Relaxed structures: FeNi3

Biaxial strain was applied to FeNi3 in the (001) plane. Positive strain is tensile. The atoms and the rest of the lattice relaxed, so that the only stress is the imposed one.

FeNi3 (Pm-3m), -2% biaxial strain in the (001) plane, spin-polarized, relaxed in PBEsol (VASP):
{"group": "P4/mmm", "cell": {"a": 3.417, "c": 3.564}, "sites": [["Fe", "1a", 0, 0, 0], ["Ni", "1c", 0.5, 0.5, 0], ["Ni", "2e", 0, 0.5, 0.5]]}

FeNi3 (Pm-3m), -1% biaxial strain in the (001) plane, spin-polarized, relaxed in PBEsol (VASP):
{"group": "P4/mmm", "cell": {"a": 3.452, "c": 3.526}, "sites": [["Fe", "1a", 0, 0, 0], ["Ni", "1c", 0.5, 0.5, 0], ["Ni", "2e", 0, 0.5, 0.5]]}

FeNi3 (Pm-3m), +2% biaxial strain in the (001) plane, other dimensions held, spin-polarized, relaxed in PBEsol (VASP):
{"group": "P4/mmm", "cell": {"a": 3.556, "c": 3.487}, "sites": [["Fe", "1a", 0, 0, 0], ["Ni", "1c", 0.5, 0.5, 0], ["Ni", "2e", 0, 0.5, 0.5]]}
